Relaxed structures: FeSb3

In FeSb3, one Sb atom in 24 was replaced by Sn or Bi. All runs used one cell of 32 atoms, in which the atoms and the lattice relaxed.

Sn substituting for Sb in FeSb3 (Im-3), 1 in 24, spin-polarized, relaxed in PBEsol:
32
Lattice="-0.0038 -9.042 -0.0038 6.3959 0 -6.3959 6.4054 0.0054 6.4054" pbc="T T T"
Sb 5.362 -5.998 -5.358
Sb 5.373 -2.961 -5.371
Sb 5.297 -9.038 -3.263
Fe 6.359 -6.775 -3.176
Fe 6.404 -2.254 -3.192
Sb 7.486 -4.534 -3.113
Sb 4.233 -5.947 -2.163
Sb 4.276 -3.067 -2.12
Sb 3.133 -9.038 -1.099
Sb 7.459 -7.512 -1.065
Sb 9.547 -4.524 -1.084
Sb 1.037 -5.998 -1.034
Sb 1.025 -2.961 -1.023
Sb 7.421 -1.536 -1.018
Fe 3.22 -6.775 -0.037
Fe 9.614 -6.793 -0.006
Fe 3.204 -2.254 0.008
Fe 9.592 -2.259 0.008
Sb 5.378 -1.536 1.025
Sb 5.331 -7.512 1.063
Sb 3.283 -4.534 1.09
Sb 9.643 -0.002 1.112
Sn 1.885 -7.58 1.885
Sb 8.517 -5.978 2.121
Sb 8.515 -3.087 2.119
Sb 2.127 -1.474 2.127
Fe 6.39 -6.793 3.218
Sb 5.312 -4.524 3.151
Fe 6.404 -2.259 3.196
Sb 7.508 -0.002 3.247
Sb 4.293 -1.454 4.293
Sb 4.531 -7.639 4.531

Bi substituting for Sb in FeSb3 (Im-3), 1 in 24, spin-polarized, relaxed in PBEsol:
32
Lattice="-0.0032 -9.0529 -0.0032 6.4176 0 -6.4176 6.3974 0.0045 6.3974" pbc="T T T"
Sb 5.387 -6.05 -5.391
Sb 5.391 -2.985 -5.394
Sb 5.309 -9.051 -3.272
Fe 6.368 -6.775 -3.193
Fe 6.407 -2.263 -3.213
Sb 7.491 -4.529 -3.137
Sb 4.269 -5.952 -2.148
Sb 4.285 -3.063 -2.132
Sb 3.146 -9.051 -1.108
Sb 9.556 -4.523 -1.111
Sb 7.431 -7.511 -1.034
Sb 1.027 -6.05 -1.031
Sb 1.023 -2.985 -1.027
Sb 7.429 -1.531 -1.037
Fe 3.225 -6.775 -0.05
Fe 9.61 -6.786 -0.015
Fe 3.205 -2.263 -0.01
Fe 9.607 -2.258 -0.017
Sb 5.384 -7.511 1.013
Sb 5.381 -1.531 1.011
Sb 3.281 -4.529 1.073
Sb 9.663 0.003 1.079
Bi 2.112 -7.621 2.112
Sb 8.508 -5.968 2.09
Sb 8.517 -3.072 2.099
Sb 2.123 -1.526 2.123
Sb 5.307 -4.523 3.138
Fe 6.403 -6.786 3.193
Fe 6.401 -2.258 3.19
Sb 7.496 0.003 3.246
Sb 4.332 -7.611 4.332
Sb 4.285 -1.456 4.285
